Relaxed structures: VFe6Ir

One point defect at a time was put into VFe6Ir: Fe-on-V antisite; Ir-on-Fe antisite (site 2 of 3). The perfect cell has 32 atoms. Its lattice was held, and the atoms relaxed.

VFe6Ir (P4/mmm), spin-polarized, relaxed in r2SCAN (doubtful):
{"group": "P4/mmm", "cell": {"a": 4.108, "c": 5.879}, "sites": [["Fe", "1b", 0, 0, 0.5], ["Fe", "1c", 0.5, 0.5, 0], ["Fe", "4i", 0, 0.5, 0.2464], ["Ir", "1d", 0.5, 0.5, 0.5], ["V", "1a", 0, 0, 0]]}

A neutral Fe-on-V antisite in VFe6Ir (P4/mmm), 32-atom cell, spin-polarized, relaxed in r2SCAN (doubtful):
{"group": "I4/mmm", "cell": {"a": 8.216, "c": 11.757}, "sites": [["Fe", "2a", 0, 0, 0], ["Fe", "4d", 0, 0.5, 0.25], ["Fe", "4e", 0, 0, 0.2491], ["Fe", "8h", 0.2495, 0.2495, 0], ["Fe", "16n", 0, 0.2486, 0.1223], ["Fe", "16n", 0, 0.25, 0.3764], ["Ir", "8f", 0.25, 0.25, 0.25], ["V", "2b", 0, 0, 0.5], ["V", "4c", 0, 0.5, 0]]}

A neutral Fe-on-V antisite in VFe6Ir (P4/mmm), 32-atom cell, spin-polarized, relaxed in PBEsol (doubtful):
{"group": "I4/mmm", "cell": {"a": 8.047, "c": 11.513}, "sites": [["Fe", "2a", 0, 0, 0], ["Fe", "4d", 0, 0.5, 0.25], ["Fe", "4e", 0, 0, 0.2499], ["Fe", "8h", 0.2497, 0.2497, 0], ["Fe", "16n", 0, 0.2496, 0.1207], ["Fe", "16n", 0, 0.25, 0.379], ["Ir", "8f", 0.25, 0.25, 0.25], ["V", "2b", 0, 0, 0.5], ["V", "4c", 0, 0.5, 0]]}

A neutral Ir-on-Fe antisite (site 2 of 3) in VFe6Ir (P4/mmm), 32-atom cell, spin-polarized, relaxed in r2SCAN (doubtful):
{"group": "I4/mmm", "cell": {"a": 8.216, "c": 11.757}, "sites": [["Fe", "2a", 0, 0, 0], ["Fe", "4c", 0, 0.5, 0], ["Fe", "8f", 0.25, 0.25, 0.25], ["Fe", "16n", 0, 0.2492, 0.1226], ["Fe", "16n", 0, 0.2543, 0.3745], ["Ir", "2b", 0, 0, 0.5], ["Ir", "4d", 0, 0.5, 0.25], ["Ir", "4e", 0, 0, 0.2498], ["V", "8h", 0.2492, 0.2492, 0.5]]}

A neutral Ir-on-Fe antisite (site 2 of 3) in VFe6Ir (P4/mmm), 32-atom cell, spin-polarized, relaxed in PBEsol (doubtful):
{"group": "I4/mmm", "cell": {"a": 8.047, "c": 11.513}, "sites": [["Fe", "2a", 0, 0, 0], ["Fe", "4c", 0, 0.5, 0], ["Fe", "8f", 0.25, 0.25, 0.25], ["Fe", "16n", 0, 0.2478, 0.1206], ["Fe", "16n", 0, 0.2571, 0.3764], ["Ir", "2b", 0, 0, 0.5], ["Ir", "4d", 0, 0.5, 0.25], ["Ir", "4e", 0, 0, 0.253], ["V", "8h", 0.2498, 0.2498, 0.5]]}
